Zr3PtSe8 (P-3m1)

Zr3PtSe8 was modelled from ZrSe2 (P-3m1) by replacing 25% of the Zr by Pt in an ordered pattern.

Method
PBE+D3(BJ): plane-wave DFT, gave the structure
r2SCAN+D3(BJ): meta-GGA DFT, relaxed for itself

Computing times, on virtual CPUs of a shared Intel Xeon (Granite Rapids) server
Method | k-points | One run
PBE+D3(BJ) | 5×5×5 | 2.2 min on 1 CPU
r2SCAN+D3(BJ) | 5×5×5 | 83 s on 1 CPU
One run is the wall time to compute the 12-atom cell from scratch, at fixed geometry with those k-points, plus any analysis of its bands, orbitals and charges, which differs between methods.

A machine-learned potential finds that this structure, once disturbed, distorts and gains at least 7 meV per atom. Spin-orbit coupling is left out of the properties listed below, though the crystal holds Pt.

Structure
The crystal is trigonal, P-3m1 (No. 164), with a = 7.352 Å, c = 5.986 Å. Its sites are Se 6i (0.1602, 0.3205, 0.264), 2d (2/3, 1/3, 0.275); Pt 1a (0, 0, 0); Zr 3e (0, 1/2, 0). Zr has 6 Se at 2.68 to 2.69 Å; Pt has 6 Se at 2.58 Å.

Properties
Property | PBE+D3(BJ) | r2SCAN+D3(BJ)
Band gap (eV) | 0.11 | 0.51
Formation energy (eV/atom) | −1.018 | −1.209
Volume per atom (Å³) | 23.35 | 24.55
Bulk modulus (GPa) | 36 | n/a
Harmonic-mean electron mass (m_e) | n/a | 0.442
Harmonic-mean hole mass (m_e) | n/a | 0.32
Shear modulus (GPa) | 22 | n/a